Tetragonal Fe5Ga7 from first principles

This crystal was built from Fe5Sn7 (I4mm) by replacing Sn by Ga.

r2SCAN: meta-GGA DFT (VASP), gave the structure
PBEsol: plane-wave DFT (GPAW), relaxed for itself
MACE-MPA-0: machine-learned potential, relaxed for itself
MS-PBEl: meta-GGA DFT (VASP), at the r2SCAN geometry

Computing times, on virtual CPUs of a shared Intel Xeon server
Method | k-points | One run
r2SCAN (VASP) | 6×6×6 | not given
PBEsol (GPAW) | 6×6×6 | 1.9 min on 6 CPUs
MS-PBEl (VASP) | 6×6×6 | not given
MACE-MPA-0 | n/a | under 1 s on 1 CPU
PBEsol+DMFT (w2dynamics) | 8×8×8 | not given
One run is the wall time to compute the 12-atom cell from scratch, at fixed geometry with those k-points, plus any analysis of its bands, orbitals and charges, which differs between methods. DMFT's k-points and times are for primitive cells, which can have fewer atoms, and one run covers its bands and all the iterations of its loop.

r2SCAN tends to overstate a metal's moments. MS-PBEl is a meta-GGA “made simple”, meant for molecules on metals. The density of states is a broadened average over interpolated bands, and can be 20% or more from the value at the Fermi level itself. The spins were started parallel, and another order may lie lower.

data_Fe5Ga7
_symmetry_space_group_name_H-M 'I4mm'
_symmetry_Int_Tables_number 107
_cell_length_a 7.895
_cell_length_b 7.895
_cell_length_c 5.885
_cell_angle_alpha 90
_cell_angle_beta 90
_cell_angle_gamma 90
loop_
_atom_site_label
_atom_site_fract_x
_atom_site_fract_y
_atom_site_fract_z
Fe1 0 0 0.0333
Fe2 0 0.2213 0.3033
Ga1 0 0 0.6278
Ga2 0 0.5 0.0346
Ga3 0.2751 0.2751 0.4976

At 0 K, MACE-MPA-0 finds no imaginary vibration at the zone centre.

Property | Method and value
Formation energy (eV/atom) | r2SCAN gives 0.011, PBEsol gives −0.076, MACE-MPA-0 gives −0.071
Spin moment per atom (μB) | r2SCAN gives 0.93, PBEsol gives 0.70, MS-PBEl gives 0.85
Volume per atom (Å³) | r2SCAN gives 15.29, PBEsol gives 14.60, MACE-MPA-0 gives 15.37
Bulk modulus (GPa) | MACE-MPA-0 gives 95
Density of states within 0.4 eV of E_F (states/eV per atom) | r2SCAN gives 0.51, PBEsol gives 0.75, MS-PBEl gives 0.55

It has no band gap in r2SCAN, and the states at the Fermi level are mainly Fe d. r2SCAN-L in the program VASP has no result, as it failed a test of convergence. Dynamical mean-field theory (PBEsol+DMFT in w2dynamics; U = 6.6 eV and J = 0.82 eV on Fe d) describes the paramagnet at 600 K. Such results depend on U and J. The paramagnet is a metal whose quasiparticles are damped, so its mass enhancement is rough. It has a mass enhancement of 2.7 and unscreened d moments of up to 1.3 μB.